Relaxed structures: Hg5Se3Te2

Hydrostatic pressure was applied to Hg5Se3Te2. The atoms and the lattice relaxed at each pressure.

Hg5Se3Te2 (Imm2), relaxed in PBEsol (VASP):
{"group": "Imm2", "cell": {"a": 4.46, "b": 22.267, "c": 6.274}, "sites": [["Hg", "2b", 0, 0.5, 0.0029], ["Hg", "4d", 0, 0.0983, 0.9834], ["Hg", "4d", 0, 0.2936, 0.0152], ["Se", "2a", 0, 0, 0.7435], ["Se", "4d", 0, 0.1999, 0.7517], ["Te", "4d", 0, 0.3965, 0.7515]]}

Hg5Se3Te2 (Imm2), relaxed in BEEF-vdW (VASP):
{"group": "Imm2", "cell": {"a": 4.609, "b": 23.02, "c": 6.479}, "sites": [["Hg", "2a", 0, 0, 0.9971], ["Hg", "4d", 0, 0.2081, 0.0164], ["Hg", "4d", 0, 0.4032, 0.9856], ["Se", "2b", 0, 0.5, 0.7409], ["Se", "4d", 0, 0.3008, 0.7519], ["Te", "4d", 0, 0.1041, 0.752]]}

Hg5Se3Te2 (Imm2), at 1 GPa, relaxed in r2SCAN (VASP):
{"group": "Imm2", "cell": {"a": 4.466, "b": 22.303, "c": 6.276}, "sites": [["Hg", "2a", 0, 0, 0.0043], ["Hg", "4d", 0, 0.2083, 0.9816], ["Hg", "4d", 0, 0.4034, 0.0153], ["Se", "2b", 0, 0.5, 0.2606], ["Se", "4d", 0, 0.3009, 0.2476], ["Te", "4d", 0, 0.1046, 0.248]]}

Hg5Se3Te2 (Imm2), at 1 GPa, relaxed in PBEsol (VASP):
{"group": "Imm2", "cell": {"a": 4.43, "b": 22.12, "c": 6.228}, "sites": [["Hg", "2b", 0, 0.5, 0.0008], ["Hg", "4d", 0, 0.0978, 0.9836], ["Hg", "4d", 0, 0.293, 0.0164], ["Se", "2a", 0, 0, 0.7419], ["Se", "4d", 0, 0.1996, 0.7519], ["Te", "4d", 0, 0.3961, 0.7518]]}

Hg5Se3Te2 (Imm2), at 1 GPa, relaxed in BEEF-vdW (VASP):
{"group": "Imm2", "cell": {"a": 4.566, "b": 22.81, "c": 6.416}, "sites": [["Hg", "2b", 0, 0.5, 0.993], ["Hg", "4d", 0, 0.0957, 0.9863], ["Hg", "4d", 0, 0.2907, 0.0185], ["Se", "2a", 0, 0, 0.738], ["Se", "4d", 0, 0.1986, 0.7522], ["Te", "4d", 0, 0.395, 0.7524]]}

Hg5Se3Te2 (Imm2), at 2 GPa, relaxed in r2SCAN (VASP):
{"group": "Imm2", "cell": {"a": 4.439, "b": 22.162, "c": 6.231}, "sites": [["Hg", "2b", 0, 0.5, 0.9919], ["Hg", "4d", 0, 0.0956, 0.9855], ["Hg", "4d", 0, 0.2906, 0.0202], ["Se", "2a", 0, 0, 0.7367], ["Se", "4d", 0, 0.1985, 0.7526], ["Te", "4d", 0, 0.3946, 0.7524]]}

Hg5Se3Te2 (Imm2), at 2 GPa, relaxed in PBEsol (VASP):
{"group": "Imm2", "cell": {"a": 4.404, "b": 21.989, "c": 6.186}, "sites": [["Hg", "2a", 0, 0, 0.9979], ["Hg", "4d", 0, 0.2078, 0.0178], ["Hg", "4d", 0, 0.4029, 0.984], ["Se", "2b", 0, 0.5, 0.7397], ["Se", "4d", 0, 0.3008, 0.7522], ["Te", "4d", 0, 0.1046, 0.7522]]}

Hg5Se3Te2 (Imm2), at 2 GPa, relaxed in BEEF-vdW (VASP):
{"group": "Imm2", "cell": {"a": 4.527, "b": 22.621, "c": 6.358}, "sites": [["Hg", "2b", 0, 0.5, 0.9866], ["Hg", "4d", 0, 0.094, 0.9883], ["Hg", "4d", 0, 0.2886, 0.0213], ["Se", "2a", 0, 0, 0.7336], ["Se", "4d", 0, 0.1974, 0.752], ["Te", "4d", 0, 0.3937, 0.7532]]}

Hg5Se3Te2 (Imm2), at 4 GPa, relaxed in r2SCAN (VASP) (doubtful):
{"group": "Imm2", "cell": {"a": 4.389, "b": 21.876, "c": 6.152}, "sites": [["Hg", "2b", 0, 0.5, 0.9795], ["Hg", "4d", 0, 0.0921, 0.9904], ["Hg", "4d", 0, 0.2859, 0.0259], ["Se", "2a", 0, 0, 0.7278], ["Se", "4d", 0, 0.196, 0.7512], ["Te", "4d", 0, 0.3919, 0.7539]]}

Hg5Se3Te2 (Imm2), at 4 GPa, relaxed in PBEsol (VASP):
{"group": "Imm2", "cell": {"a": 4.36, "b": 21.742, "c": 6.105}, "sites": [["Hg", "2a", 0, 0, 0.0107], ["Hg", "4d", 0, 0.2107, 0.9783], ["Hg", "4d", 0, 0.4053, 0.0134], ["Se", "2b", 0, 0.5, 0.2669], ["Se", "4d", 0, 0.3025, 0.2478], ["Te", "4d", 0, 0.1065, 0.2467]]}

Hg5Se3Te2 (Imm2), at 4 GPa, relaxed in BEEF-vdW (VASP):
{"group": "Imm2", "cell": {"a": 4.45, "b": 22.243, "c": 6.261}, "sites": [["Hg", "2b", 0, 0.5, 0.9696], ["Hg", "4d", 0, 0.0891, 0.9964], ["Hg", "4d", 0, 0.2806, 0.0291], ["Se", "2a", 0, 0, 0.7227], ["Se", "4d", 0, 0.1934, 0.747], ["Te", "4d", 0, 0.3898, 0.7563]]}
